Relaxed structures: RbLuOS

One point defect at a time was put into RbLuOS: Lu vacancy; Rb interstitial. The perfect cell has 28 atoms. Its lattice was held, and the atoms relaxed.

A neutral Lu vacancy in RbLuOS (R3m), 28-atom cell, spin-polarized, relaxed in PBE:
{"group": "R3", "cell": {"a": 9.745, "c": 21.588}, "sites": [["Lu", "9b", 0.0371, 0.2358, 0.294], ["Lu", "9b", 0.1517, 0.7242, 0.629], ["O", "3a", 0, 0, 0.9231], ["O", "9b", 0.0323, 0.4245, 0.2442], ["O", "9b", 0.1361, 0.7036, 0.9194], ["Rb", "3a", 0, 0, 0.1503], ["Rb", "9b", 0.0633, 0.2386, 0.8129], ["Rb", "9b", 0.1516, 0.7101, 0.1594], ["S", "3a", 0, 0, 0.3758], ["S", "9b", 0.0596, 0.2428, 0.0434], ["S", "9b", 0.1468, 0.7209, 0.3709]]}

A neutral Rb interstitial in RbLuOS (R3m), 28-atom cell, spin-polarized, relaxed in PBE:
{"group": "R3", "cell": {"a": 9.745, "c": 21.588}, "sites": [["Lu", "3a", 0, 0, 0.6264], ["Lu", "9b", 0.0517, 0.2354, 0.2987], ["Lu", "9b", 0.1453, 0.7163, 0.6275], ["O", "3a", 0, 0, 0.9194], ["O", "9b", 0.0406, 0.2322, 0.584], ["O", "9b", 0.1476, 0.7116, 0.917], ["Rb", "3a", 0, 0, 0.1413], ["Rb", "3a", 0, 0, 0.7944], ["Rb", "9b", 0.0218, 0.4118, 0.489], ["Rb", "9b", 0.1283, 0.6951, 0.1468], ["S", "3a", 0, 0, 0.3748], ["S", "9b", 0.0529, 0.2388, 0.0351], ["S", "9b", 0.1385, 0.7104, 0.3701]]}
